Crystal record: Rb3NbS2Te2 (Fmm2)

This crystal was derived from K3NbSe2Te2 (Fmm2) by replacing K by Rb, then replacing Se by S.

Method
Structure relaxed by HSE06 in our DFT code. Relaxed separately: r2SCAN (our DFT code), the machine-learned potential PET-OMat-S and r2SCAN+rVV10 (our DFT code).

Computing times, on virtual CPUs of a shared AMD EPYC server
Method | k-points | One run
HSE06 (our DFT code) | 4×4×4 | 78 s on 2 CPUs
r2SCAN (our DFT code) | 4×4×4 | 76 s on 1 CPU
r2SCAN+rVV10 (our DFT code) | 4×4×4 | 37 s on 1 CPU
MS1 (VASP) | 4×4×4 | not given
HISS (our DFT code) | 2×2×2 | 43 s on 1 CPU
PET-OMat-S | n/a | under 1 s on 1 CPU
One run is the wall time to compute the 8-atom cell from scratch, at fixed geometry with those k-points, plus any analysis of its bands, orbitals and charges, which differs between methods. Semilocal runs correct the energies, forces and stresses of HISS (our DFT code) for a coarse k-mesh, and a single run's time leaves them out.

Spin-orbit coupling is left out of the properties listed below, though the crystal holds Te. The formation energy's elemental references include the S8 molecule.

Properties
Property | HSE06 | r2SCAN | PET-OMat-S | r2SCAN+rVV10
Band gap (eV) | 2.27 | 1.80 | n/a | 1.76
Formation energy (eV/atom) | −1.142 | −1.239 | −1.026 | −1.236
Volume per atom (Å³) | 39.75 | 39.12 | 40.53 | 37.57
Bulk modulus (GPa) | 12 | 14 | 12 | n/a
Harmonic-mean electron mass (m_e) | n/a | 1.076 | n/a | 1.042
Shear modulus (GPa) | 5 | 6 | 5 | n/a
Debye temperature from elasticity (K) | 122 | 127 | 119 | n/a

In HSE06 the gap is direct.

Stability
At 0 K, PBEsol in our DFT code finds no imaginary vibration at the zone centre, though PET-OMat-S finds it unstable, with imaginary vibration in a supercell of 64 atoms (down to 27i cm⁻¹).

Structure
The crystal is orthorhombic (Fmm2). Its primitive cell in extended XYZ format, in Å:
8
Lattice="0 6.3413 4.4443 5.642 0 4.4443 5.642 6.3413 0" pbc="T T T"
Rb 5.642 6.341 0.144
Rb 2.821 3.171 3.521
Rb 8.463 9.512 7.966
S 7.456 6.341 3.019
S 3.827 6.341 3.019
Nb 5.642 6.341 4.321
Te 5.642 4.126 5.794
Te 5.642 8.556 5.794